Relaxed structures: Rb2MgMnF6

In Rb2MgMnF6, one Mg atom in 4 was replaced by Ca, In or Au. All runs used one cell of 40 atoms, in which the atoms and the lattice relaxed.

Rb2MgMnF6 (Fm-3m), spin-polarized, relaxed in r2SCAN:
{"group": "Fm-3m", "cell": {"a": 8.283}, "sites": [["F", "24e", 0, 0, 0.2428], ["Mg", "4a", 0, 0, 0], ["Mn", "4b", 0, 0, 0.5], ["Rb", "8c", 0.25, 0.25, 0.25]]}

Rb2MgMnF6 (Fm-3m), spin-polarized, relaxed in PBEsol:
{"group": "Fm-3m", "cell": {"a": 8.274}, "sites": [["F", "24e", 0, 0, 0.2436], ["Mg", "4a", 0, 0, 0], ["Mn", "4b", 0, 0, 0.5], ["Rb", "8c", 0.25, 0.25, 0.25]]}

Rb2MgMnF6 (Fm-3m), spin-polarized, relaxed in r2SCAN+rVV10:
{"group": "Fm-3m", "cell": {"a": 8.241}, "sites": [["F", "24e", 0, 0, 0.2428], ["Mg", "4a", 0, 0, 0], ["Mn", "4b", 0, 0, 0.5], ["Rb", "8c", 0.25, 0.25, 0.25]]}

Rb2MgMnF6 (Fm-3m), spin-polarized, relaxed in HSEsol:
{"group": "Fm-3m", "cell": {"a": 8.225}, "sites": [["F", "24e", 0, 0, 0.243], ["Mg", "4a", 0, 0, 0], ["Mn", "4b", 0, 0, 0.5], ["Rb", "8c", 0.25, 0.25, 0.25]]}

Rb2MgMnF6 (Fm-3m), spin-polarized, relaxed in HSE06:
{"group": "Fm-3m", "cell": {"a": 8.336}, "sites": [["F", "24e", 0, 0, 0.2428], ["Mg", "4a", 0, 0, 0], ["Mn", "4b", 0, 0, 0.5], ["Rb", "8c", 0.25, 0.25, 0.25]]}

Ca substituting for Mg in Rb2MgMnF6 (Fm-3m), 1 in 4, spin-polarized, relaxed in r2SCAN:
{"group": "Pm-3m", "cell": {"a": 8.391}, "sites": [["Ca", "1a", 0, 0, 0], ["F", "6e", 0, 0, 0.2598], ["F", "6f", 0.2444, 0.5, 0.5], ["F", "12h", 0, 0.2598, 0.5], ["Mg", "3c", 0, 0.5, 0.5], ["Mn", "1b", 0.5, 0.5, 0.5], ["Mn", "3d", 0, 0, 0.5], ["Rb", "8g", 0.2534, 0.2534, 0.2534]]}

Ca substituting for Mg in Rb2MgMnF6 (Fm-3m), 1 in 4, spin-polarized, relaxed in PBEsol:
{"group": "Pm-3m", "cell": {"a": 8.378}, "sites": [["Ca", "1a", 0, 0, 0], ["F", "6e", 0, 0, 0.2599], ["F", "6f", 0.2452, 0.5, 0.5], ["F", "12h", 0, 0.2591, 0.5], ["Mg", "3c", 0, 0.5, 0.5], ["Mn", "1b", 0.5, 0.5, 0.5], ["Mn", "3d", 0, 0, 0.5], ["Rb", "8g", 0.2537, 0.2537, 0.2537]]}

Ca substituting for Mg in Rb2MgMnF6 (Fm-3m), 1 in 4, spin-polarized, relaxed in r2SCAN+rVV10:
{"group": "Pm-3m", "cell": {"a": 8.347}, "sites": [["Ca", "1a", 0, 0, 0], ["F", "6e", 0, 0, 0.2596], ["F", "6f", 0.2442, 0.5, 0.5], ["F", "12h", 0, 0.2597, 0.5], ["Mg", "3c", 0, 0.5, 0.5], ["Mn", "1b", 0.5, 0.5, 0.5], ["Mn", "3d", 0, 0, 0.5], ["Rb", "8g", 0.2532, 0.2532, 0.2532]]}

Ca substituting for Mg in Rb2MgMnF6 (Fm-3m), 1 in 4, spin-polarized, relaxed in HSEsol:
{"group": "Pm-3m", "cell": {"a": 8.334}, "sites": [["Ca", "1a", 0, 0, 0], ["F", "6e", 0, 0, 0.2596], ["F", "6f", 0.2446, 0.5, 0.5], ["F", "12h", 0, 0.2596, 0.5], ["Mg", "3c", 0, 0.5, 0.5], ["Mn", "1b", 0.5, 0.5, 0.5], ["Mn", "3d", 0, 0, 0.5], ["Rb", "8g", 0.2536, 0.2536, 0.2536]]}

Ca substituting for Mg in Rb2MgMnF6 (Fm-3m), 1 in 4, spin-polarized, relaxed in HSE06:
{"group": "Pm-3m", "cell": {"a": 8.447}, "sites": [["Ca", "1a", 0, 0, 0], ["F", "6e", 0, 0, 0.2598], ["F", "6f", 0.2445, 0.5, 0.5], ["F", "12h", 0, 0.2601, 0.5], ["Mg", "3c", 0, 0.5, 0.5], ["Mn", "1b", 0.5, 0.5, 0.5], ["Mn", "3d", 0, 0, 0.5], ["Rb", "8g", 0.2538, 0.2538, 0.2538]]}

In substituting for Mg in Rb2MgMnF6 (Fm-3m), 1 in 4, spin-polarized, relaxed in r2SCAN:
{"group": "Pm-3m", "cell": {"a": 8.423}, "sites": [["F", "6e", 0, 0, 0.2644], ["F", "6f", 0.2445, 0.5, 0.5], ["F", "12h", 0, 0.2598, 0.5], ["In", "1a", 0, 0, 0], ["Mg", "3c", 0, 0.5, 0.5], ["Mn", "1b", 0.5, 0.5, 0.5], ["Mn", "3d", 0, 0, 0.5], ["Rb", "8g", 0.254, 0.254, 0.254]]}

In substituting for Mg in Rb2MgMnF6 (Fm-3m), 1 in 4, spin-polarized, relaxed in PBEsol:
{"group": "Pm-3m", "cell": {"a": 8.415}, "sites": [["F", "6e", 0, 0, 0.2674], ["F", "6f", 0.2453, 0.5, 0.5], ["F", "12h", 0, 0.2589, 0.5], ["In", "1a", 0, 0, 0], ["Mg", "3c", 0, 0.5, 0.5], ["Mn", "1b", 0.5, 0.5, 0.5], ["Mn", "3d", 0, 0, 0.5], ["Rb", "8g", 0.254, 0.254, 0.254]]}

In substituting for Mg in Rb2MgMnF6 (Fm-3m), 1 in 4, spin-polarized, relaxed in r2SCAN+rVV10 (doubtful: the run may have ended in a false, metastable or unconverged electronic or spin state):
{"group": "Pm-3m", "cell": {"a": 8.382}, "sites": [["F", "6e", 0, 0, 0.262], ["F", "6f", 0.2445, 0.5, 0.5], ["F", "12h", 0, 0.2602, 0.5], ["In", "1a", 0, 0, 0], ["Mg", "3c", 0, 0.5, 0.5], ["Mn", "1b", 0.5, 0.5, 0.5], ["Mn", "3d", 0, 0, 0.5], ["Rb", "8g", 0.2543, 0.2543, 0.2543]]}

Au substituting for Mg in Rb2MgMnF6 (Fm-3m), 1 in 4, spin-polarized, relaxed in r2SCAN:
{"group": "Pm-3m", "cell": {"a": 8.396}, "sites": [["Au", "1a", 0, 0, 0], ["F", "6e", 0, 0, 0.2722], ["F", "6f", 0.2434, 0.5, 0.5], ["F", "12h", 0, 0.258, 0.5], ["Mg", "3c", 0, 0.5, 0.5], ["Mn", "1b", 0.5, 0.5, 0.5], ["Mn", "3d", 0, 0, 0.5], ["Rb", "8g", 0.2503, 0.2503, 0.2503]]}

Au substituting for Mg in Rb2MgMnF6 (Fm-3m), 1 in 4, spin-polarized, relaxed in PBEsol:
{"group": "Pm-3m", "cell": {"a": 8.384}, "sites": [["Au", "1a", 0, 0, 0], ["F", "6e", 0, 0, 0.2738], ["F", "6f", 0.2443, 0.5, 0.5], ["F", "12h", 0, 0.2571, 0.5], ["Mg", "3c", 0, 0.5, 0.5], ["Mn", "1b", 0.5, 0.5, 0.5], ["Mn", "3d", 0, 0, 0.5], ["Rb", "8g", 0.2502, 0.2502, 0.2502]]}

Au substituting for Mg in Rb2MgMnF6 (Fm-3m), 1 in 4, spin-polarized, relaxed in r2SCAN+rVV10:
{"group": "Pm-3m", "cell": {"a": 8.351}, "sites": [["Au", "1a", 0, 0, 0], ["F", "6e", 0, 0, 0.2717], ["F", "6f", 0.2433, 0.5, 0.5], ["F", "12h", 0, 0.2579, 0.5], ["Mg", "3c", 0, 0.5, 0.5], ["Mn", "1b", 0.5, 0.5, 0.5], ["Mn", "3d", 0, 0, 0.5], ["Rb", "8g", 0.2501, 0.2501, 0.2501]]}

Au substituting for Mg in Rb2MgMnF6 (Fm-3m), 1 in 4, spin-polarized, relaxed in HSEsol:
{"group": "Pm-3m", "cell": {"a": 8.335}, "sites": [["Au", "1a", 0, 0, 0], ["F", "6e", 0, 0, 0.27], ["F", "6f", 0.2437, 0.5, 0.5], ["F", "12h", 0, 0.2579, 0.5], ["Mg", "3c", 0, 0.5, 0.5], ["Mn", "1b", 0.5, 0.5, 0.5], ["Mn", "3d", 0, 0, 0.5], ["Rb", "8g", 0.2508, 0.2508, 0.2508]]}

Au substituting for Mg in Rb2MgMnF6 (Fm-3m), 1 in 4, spin-polarized, relaxed in HSE06:
{"group": "Pm-3m", "cell": {"a": 8.45}, "sites": [["Au", "1a", 0, 0, 0], ["F", "6e", 0, 0, 0.2707], ["F", "6f", 0.2436, 0.5, 0.5], ["F", "12h", 0, 0.2585, 0.5], ["Mg", "3c", 0, 0.5, 0.5], ["Mn", "1b", 0.5, 0.5, 0.5], ["Mn", "3d", 0, 0, 0.5], ["Rb", "8g", 0.2511, 0.2511, 0.2511]]}
